Relaxed structures: MnWO4

In MnWO4, the spins of the Mn atoms were started parallel, alternating in sign from one plane of Mn to the next, or absent. The atoms, the lattice and the sizes of the moments relaxed in each state.

MnWO4 (P2/c), spins alternating (100) planes, relaxed in PBEsol (VASP):
{"group": "P2/c", "cell": {"a": 4.706, "b": 5.695, "c": 4.98, "beta": 91.11}, "sites": [["Mn", "2f", 0.5, 0.3276, 0.75], ["O", "4g", 0.2175, 0.1076, 0.9351], ["O", "4g", 0.2597, 0.3761, 0.4009], ["W", "2e", 0, 0.1758, 0.25]]}
